Relaxed structures: Sn2SSe2Te

In strained Sn2SSe2Te, one Te atom in 4 was replaced by As, Sb or Bi. All runs used one cell of 24 atoms, in which the atoms and the lattice normal to the strained plane relaxed.

Sn2SSe2Te (P3m1), under -1% of biaxial strain in the (0001) plane (on the ordered crystal's own axes), relaxed in PBE+D3(BJ) (VASP):
{"group": "P3m1", "cell": {"a": 3.816, "c": 12.163}, "sites": [["S", "1c", "2/3", "1/3", 0.2629], ["Se", "1a", 0, 0, 0.7516], ["Se", "1b", "1/3", "2/3", 0.4867], ["Sn", "1a", 0, 0, 0.1445], ["Sn", "1c", "2/3", "1/3", 0.6183], ["Te", "1b", "1/3", "2/3", 0.9861]]}

As substituting for Te in Sn2SSe2Te (P3m1), under -1% of biaxial strain in the (0001) plane (on the ordered crystal's own axes), 1 in 4, relaxed in PBE+D3(BJ) (VASP):
{"group": "P3m1", "cell": {"a": 7.632, "c": 12.087}, "sites": [["As", "1a", 0, 0, 0.9993], ["S", "1c", "2/3", "1/3", 0.7481], ["S", "3d", 0.1684, 0.3369, 0.7339], ["Se", "1a", 0, 0, 0.5159], ["Se", "1b", "1/3", "2/3", 0.2504], ["Se", "3d", 0.3269, 0.1635, 0.2457], ["Se", "3d", 0.5028, 0.0057, 0.513], ["Sn", "1b", "1/3", "2/3", 0.8496], ["Sn", "1c", "2/3", "1/3", 0.3751], ["Sn", "3d", 0.1666, 0.3333, 0.3832], ["Sn", "3d", 0.3221, 0.161, 0.8596], ["Te", "3d", 0.0064, 0.5032, 0.0184]]}

Sb substituting for Te in Sn2SSe2Te (P3m1), under -1% of biaxial strain in the (0001) plane (on the ordered crystal's own axes), 1 in 4, relaxed in PBE+D3(BJ) (VASP):
{"group": "P3m1", "cell": {"a": 7.632, "c": 12.146}, "sites": [["S", "1c", "2/3", "1/3", 0.7415], ["S", "3d", 0.169, 0.338, 0.7341], ["Sb", "1a", 0, 0, 0.0277], ["Se", "1a", 0, 0, 0.5127], ["Se", "1b", "1/3", "2/3", 0.2483], ["Se", "3d", 0.3309, 0.1655, 0.2457], ["Se", "3d", 0.5003, 0.0006, 0.5125], ["Sn", "1b", "1/3", "2/3", 0.8552], ["Sn", "1c", "2/3", "1/3", 0.3802], ["Sn", "3d", 0.1668, 0.3336, 0.381], ["Sn", "3d", 0.3274, 0.1637, 0.8544], ["Te", "3d", 0.0039, 0.502, 0.0171]]}

Bi substituting for Te in Sn2SSe2Te (P3m1), under -1% of biaxial strain in the (0001) plane (on the ordered crystal's own axes), 1 in 4, relaxed in PBE+D3(BJ) (VASP) (doubtful):
{"group": "P3m1", "cell": {"a": 7.632, "c": 12.142}, "sites": [["Bi", "1a", 0, 0, 0.0493], ["S", "1c", "2/3", "1/3", 0.7405], ["S", "3d", 0.1687, 0.3374, 0.733], ["Se", "1a", 0, 0, 0.5102], ["Se", "1b", "1/3", "2/3", 0.2464], ["Se", "3d", 0.0038, 0.5019, 0.5127], ["Se", "3d", 0.3328, 0.1664, 0.2435], ["Sn", "1b", "1/3", "2/3", 0.8545], ["Sn", "1c", "2/3", "1/3", 0.3853], ["Sn", "3d", 0.1669, 0.3339, 0.3791], ["Sn", "3d", 0.3283, 0.1642, 0.8532], ["Te", "3d", 0.0053, 0.5027, 0.0165]]}
